Relaxed structures: Y3RuO6

One point defect at a time was put into Y3RuO6: Y-on-Ru antisite (site 1 of 2); Ru vacancy (site 2 of 2); Cu interstitial. The perfect cell has 40 atoms. Its lattice was held, and the atoms relaxed.

Y3RuO6 (R-3), spin-polarized, relaxed in PBEsol (Quantum ESPRESSO):
{"group": "R-3", "cell": {"a": 9.683, "c": 9.425}, "sites": [["O", "18f", 0.0323, 0.8235, 0.9046], ["O", "18f", 0.0438, 0.8431, 0.3958], ["Ru", "3a", 0, 0, 0], ["Ru", "3b", 0, 0, 0.5], ["Y", "18f", 0.0477, 0.7797, 0.1669]]}

A neutral Y-on-Ru antisite (site 1 of 2) in Y3RuO6 (R-3), 40-atom cell, spin-polarized, relaxed in PBEsol (Quantum ESPRESSO):
{"group": "R-3", "cell": {"a": 9.683, "c": 18.85}, "sites": [["O", "18f", 0.0307, 0.8237, 0.5472], ["O", "18f", 0.031, 0.8257, 0.0583], ["O", "18f", 0.041, 0.8385, 0.8003], ["O", "18f", 0.0434, 0.8405, 0.3024], ["Ru", "3b", 0, 0, 0.5], ["Ru", "6c", 0, 0, 0.2513], ["Y", "3a", 0, 0, 0], ["Y", "18f", 0.045, 0.78, 0.4152], ["Y", "18f", 0.0514, 0.7708, 0.9098]]}

A neutral Ru vacancy (site 2 of 2) in Y3RuO6 (R-3), 40-atom cell, spin-polarized, relaxed in PBEsol (Quantum ESPRESSO):
{"group": "R-3", "cell": {"a": 9.683, "c": 18.85}, "sites": [["O", "18f", 0.0236, 0.8393, 0.5516], ["O", "18f", 0.031, 0.8377, 0.8118], ["O", "18f", 0.0326, 0.8365, 0.2938], ["O", "18f", 0.0512, 0.8027, 0.052], ["Ru", "3b", 0, 0, 0.5], ["Ru", "6c", 0, 0, 0.2418], ["Y", "18f", 0.0461, 0.7723, 0.1602], ["Y", "18f", 0.0508, 0.7821, 0.6628]]}

A neutral Cu interstitial in Y3RuO6 (R-3), 40-atom cell, spin-polarized, relaxed in PBEsol (Quantum ESPRESSO):
41
Lattice="4.8416 -2.7953 6.2833 -4.8416 -2.7953 6.2833 0 -5.5906 -6.2833" pbc="T T T"
Cu -0.867 -4.655 -3.492
O 1.204 -7.007 -2.55
O -1.829 -6.033 -2.591
O 0.607 -3.88 -2.567
Ru 0.018 -5.675 -1.508
O -0.607 -7.35 -0.62
O 1.753 -5.293 -0.593
O -1.229 -4.257 -0.621
O -3.018 -8.127 0.883
O -0.743 -1.769 0.892
O 3.665 -6.949 0.965
Y 2.285 -8.955 1.449
Y -3.924 -6.058 1.443
Y -0.896 -7.875 1.533
Y -1.526 -3.765 1.512
Y 2.323 -5.19 1.555
Y 1.488 -1.858 1.577
O 1.122 -7.122 2.179
O -1.86 -5.882 2.161
O 0.658 -3.865 2.216
Ru -0.033 -5.628 3.094
O -0.743 -7.375 3.996
O 1.837 -5.342 3.988
O -1.219 -4.16 3.998
Y -1.562 -9.39 4.646
Y 1.483 -7.442 4.667
Y -2.37 -6.017 4.728
Y 3.976 -5.045 4.703
Y 0.774 -3.383 4.651
Y -2.538 -2.444 4.669
O 0.658 -9.445 5.388
O -3.714 -4.286 5.376
O 2.913 -3.097 5.417
Ru 4.802 -2.819 6.297
O 1.167 -6.892 6.79
O 0.414 -3.976 6.784
O -1.83 -5.992 6.865
Ru -0.068 -5.638 7.82
O -0.56 -7.313 8.806
O 1.702 -5.282 8.789
O -1.236 -4.287 8.805
